Relaxed structures: Cu3Sn

In Cu3Sn, one Sn atom in 6 was replaced by Zn, In or Bi. All runs used one cell of 24 atoms, in which the atoms and the lattice relaxed.

In substituting for Sn in Cu3Sn (P63/mmc), 1 in 6, relaxed in r2SCAN:
{"group": "R32", "cell": {"a": 9.548, "c": 12.786}, "sites": [["Cu", "9d", 0, 0.8239, 0], ["Cu", "9e", 0, 0.5119, 0.5], ["Cu", "18f", 0.0006, 0.5116, 0.1669], ["Cu", "18f", 0.0007, 0.8211, 0.6665], ["In", "3b", 0, 0, 0.5], ["Sn", "6c", 0, 0, 0.1683], ["Sn", "9d", 0, 0.3346, 0]]}

In substituting for Sn in Cu3Sn (P63/mmc), 1 in 6, relaxed in PBEsol:
{"group": "R32", "cell": {"a": 9.498, "c": 12.724}, "sites": [["Cu", "9d", 0, 0.8237, 0], ["Cu", "9e", 0, 0.5117, 0.5], ["Cu", "18f", 0.0006, 0.8216, 0.6665], ["Cu", "18f", 0.0006, 0.5113, 0.1669], ["In", "3b", 0, 0, 0.5], ["Sn", "6c", 0, 0, 0.168], ["Sn", "9d", 0, 0.3343, 0]]}

Bi substituting for Sn in Cu3Sn (P63/mmc), 1 in 6, relaxed in r2SCAN:
{"group": "R32", "cell": {"a": 9.664, "c": 12.776}, "sites": [["Bi", "3b", 0, 0, 0.5], ["Cu", "9d", 0, 0.8324, 0], ["Cu", "9e", 0, 0.5072, 0.5], ["Cu", "18f", 0.0052, 0.814, 0.6686], ["Cu", "18f", 0.008, 0.5185, 0.832], ["Sn", "6c", 0, 0, 0.1715], ["Sn", "9d", 0, 0.3374, 0]]}

Bi substituting for Sn in Cu3Sn (P63/mmc), 1 in 6, relaxed in PBEsol:
{"group": "R32", "cell": {"a": 9.603, "c": 12.727}, "sites": [["Bi", "3b", 0, 0, 0.5], ["Cu", "9d", 0, 0.8324, 0], ["Cu", "9e", 0, 0.5068, 0.5], ["Cu", "18f", 0.005, 0.8147, 0.6685], ["Cu", "18f", 0.0076, 0.5179, 0.8321], ["Sn", "6c", 0, 0, 0.1716], ["Sn", "9d", 0, 0.3374, 0]]}
